Relaxed structures: TaGe2

One point defect at a time was put into TaGe2: Ta vacancy; Ge-on-Ta antisite; H interstitial. The perfect cell has 27 atoms. Its lattice was held, and the atoms relaxed.

TaGe2 (P3212), relaxed in PBE (GPAW):
{"group": "P3_212", "cell": {"a": 5.002, "c": 6.811}, "sites": [["Ge", "3a", 0.1641, 0.3283, "1/3"], ["Ge", "3a", 0.3289, 0.1644, 0], ["Ta", "3a", 0.0006, 0.5003, 0]]}

A neutral Ta vacancy in TaGe2 (P3212), 27-atom cell, relaxed in PBE (GPAW):
{"group": "C2", "cell": {"a": 14.512, "b": 8.663, "c": 8.45, "beta": 123.55}, "sites": [["Ge", "2b", 0, 0.3357, 0.5], ["Ge", "2b", 0, 0.6626, 0.5], ["Ge", "4c", 0.0285, 0.0794, 0.2372], ["Ge", "4c", 0.03, 0.4166, 0.226], ["Ge", "4c", 0.1368, 0.9211, 0.1087], ["Ge", "4c", 0.1401, 0.5827, 0.1141], ["Ge", "4c", 0.1655, 0.8358, 0.8334], ["Ge", "4c", 0.1662, 0.1646, 0.8283], ["Ge", "4c", 0.1843, 0.9204, 0.5481], ["Ge", "4c", 0.1935, 0.5797, 0.5528], ["Ta", "4c", 0.0286, 0.7491, 0.2202], ["Ta", "4c", 0.1384, 0.2493, 0.108], ["Ta", "4c", 0.1679, 0.5008, 0.8376], ["Ta", "4c", 0.1951, 0.2513, 0.5517]]}

A neutral Ge-on-Ta antisite in TaGe2 (P3212), 27-atom cell, relaxed in PBE (GPAW):
27
Lattice="5.0016 0 6.8112 -2.5008 4.3315 6.8112 -2.5008 -4.3315 6.8112" pbc="T T T"
Ge -0.081 1.477 3.419
Ta -1.232 -2.176 5.671
Ge 1.307 -0.766 5.71
Ge -1.214 0.675 5.685
Ge -1.295 -3.661 7.905
Ge -1.246 -0.74 7.945
Ge 1.224 0.684 7.941
Ta -1.247 2.133 7.915
Ta 1.192 -2.221 7.977
Ge 3.739 -0.756 7.961
Ge 0 -3.969 10.217
Ge 0 -1.228 10.217
Ta -2.522 -0.003 10.211
Ta 2.522 -0.003 10.223
Ge 0 1.447 10.217
Ge -2.496 2.898 10.194
Ge 2.496 2.898 10.24
Ge 1.295 -3.661 12.529
Ta -1.192 -2.221 12.457
Ge -3.739 -0.756 12.472
Ge 1.246 -0.74 12.489
Ge -1.224 0.684 12.492
Ta 1.247 2.133 12.519
Ge -1.307 -0.766 14.724
Ge 1.214 0.675 14.749
Ta 1.232 -2.176 14.762
Ge 0.081 1.477 17.014

A neutral H interstitial in TaGe2 (P3212), 27-atom cell, relaxed in PBE (GPAW):
28
Lattice="5.0016 0 6.8112 -2.5008 4.3315 6.8112 -2.5008 -4.3315 6.8112" pbc="T T T"
Ge -0.054 -1.413 3.405
Ta 2.456 -0.015 3.39
Ge -0.027 1.441 3.41
Ta -1.289 -2.149 5.682
Ge 1.185 -0.684 5.676
Ge -1.264 0.73 5.676
Ge -1.445 -3.699 7.872
Ge -1.262 -0.697 7.943
Ge 3.693 -0.709 7.948
Ge 1.197 0.754 7.947
Ta -1.29 2.189 7.941
Ta 1.241 -2.119 7.962
H -0.153 -2.8 9.082
Ge 2.467 -2.903 10.236
Ta -2.53 0.022 10.207
Ta 2.461 0.023 10.222
Ge -0.04 1.488 10.215
Ge -0.019 -1.231 10.291
Ge -3.793 -0.728 12.447
Ge 1.21 -3.596 12.478
Ta -1.284 -2.141 12.481
Ge 1.234 -0.683 12.528
Ge -1.283 0.75 12.496
Ta 1.216 2.186 12.487
Ge -1.254 -0.685 14.739
Ta 1.216 -2.151 14.767
Ge 1.2 0.738 14.766
Ge -0.039 -1.409 17.02
